Orthorhombic BiNbTe4 from first principles

The starting structure is that of SnS2 (Fd-3m), with Sn replaced by equal parts of Bi and Nb and S replaced by Te in one ordered arrangement.

How was it computed?
r2SCAN: meta-GGA DFT (VASP), gave the structure
PBEsol: plane-wave DFT (VASP), relaxed for itself
PET-OMAD-S: machine-learned potential, relaxed for itself

Computing times, on virtual CPUs of a shared Intel Xeon server
Method | k-points | One run
r2SCAN (VASP) | 5×5×5 | not given
r2SCAN (GPAW) | 5×5×5 | 20 min on 8 CPUs
PBEsol (VASP) | 5×5×5 | not given
LAK (VASP) | 5×5×5 | not given
PET-OMAD-S | n/a | under 1 s on 1 CPU
One run is the wall time to compute the 12-atom cell from scratch, at fixed geometry with those k-points, plus any analysis of its bands, orbitals and charges, which differs between methods.

What does the calculation predict?
Property | r2SCAN | PBEsol | PET-OMAD-S
Formation energy (eV/atom) | −0.296 | −0.200 | −0.188
Volume per atom (Å³) | 34.66 | 32.47 | 32.33
Bulk modulus (GPa) | n/a | n/a | 20

It has no band gap in r2SCAN.

What is known of its stability?
At 0 K, PET-OMAD-S finds a vibration that is very soft or unstable.

Where are the atoms?
The crystal is orthorhombic, Imma (No. 74), with a = 7.668 Å, b = 8.896 Å, c = 12.193 Å. Its sites are Nb 4c (1/4, 1/4, 1/4); Te 8h (0, 0.015, 0.2481), 8i (0.221, 1/4, 0.0203); Bi 4b (0, 0, 1/2). Nb has 6 Te at 2.81 to 2.83 Å; Bi has 6 Te at 3.07 to 3.10 Å.